InAl2GaP3Sb (P1)

InAl2GaP3Sb was derived from InGa3As3Sb (Cm; itself made from GaAs by substitution) by replacing 66.7% of the Ga by Al in an ordered pattern, then rearranging the Al and Ga atoms into a pattern of space group P1, then replacing As by P.

Method
Our DFT code relaxed the cell in r2SCAN, with our DFT code's soft PAW datasets, plane waves to 500 eV, Gaussian smearing of 0.1 eV. That geometry also served for the hybrid HSE06 (VASP).

Computing times, on virtual CPUs of a shared Intel Xeon (Granite Rapids) server
Method | k-points | One run
r2SCAN (our DFT code) | 5×5×5 | 4 min on 8 CPUs
r2SCAN (VASP) | 5×5×5 | not given
SCAN (VASP) | 5×5×5 | not given
HSE06 (VASP) | 3×3×3 | not given
One run is the wall time to compute the 16-atom cell from scratch, at fixed geometry with those k-points, plus any analysis of its bands, orbitals and charges, which differs between methods.

The formation energy's elemental references include orthorhombic P.

Structure
The crystal is triclinic, P1 (No. 1), with a = 7.049 Å, b = 8.112 Å, c = 8.124 Å, α = 60.0°, β = 73.3°, γ = 73.3°. Its sites are Al (0.967, 0.006, 0.005), (0.511, 0.240, 0.266), (0.513, 0.756, 0.730), (0.513, 0.257, 0.730); Ga (0.971, 0.505, 0.004), (0.511, 0.741, 0.261); P (0.866, 0.193, 0.182), (0.866, 0.693, 0.182), (0.398, 0.934, 0.432), (0.397, 0.435, 0.433), (0.868, 0.684, 0.697), (0.868, 0.184, 0.697); In (0.011, 0.997, 0.500), (0.010, 0.498, 0.499); Sb (0.364, 0.939, 0.939), (0.366, 0.438, 0.942).

Properties
Method | Band gap (eV) | Formation energy (eV/atom) | Volume per atom (Å³) | Harmonic-mean electron mass (m_e)
r2SCAN | 1.07 | −0.458 | 23.73 | 0.170
HSE06 | 1.47 | n/a | n/a | n/a

In r2SCAN the gap is direct; the valence edge is mainly Sb p and P p. LDA in the program VASP disagrees on the band gap, giving 0.56 eV. PBEsol in our DFT code disagrees on the formation energy, giving −0.311 eV/atom. The tight-binding model GFN1-xTB has no result, as it failed a test of convergence.

Stability
At 0 K, the machine-learned potential SevenNet-l3i5 finds no imaginary vibration at the zone centre.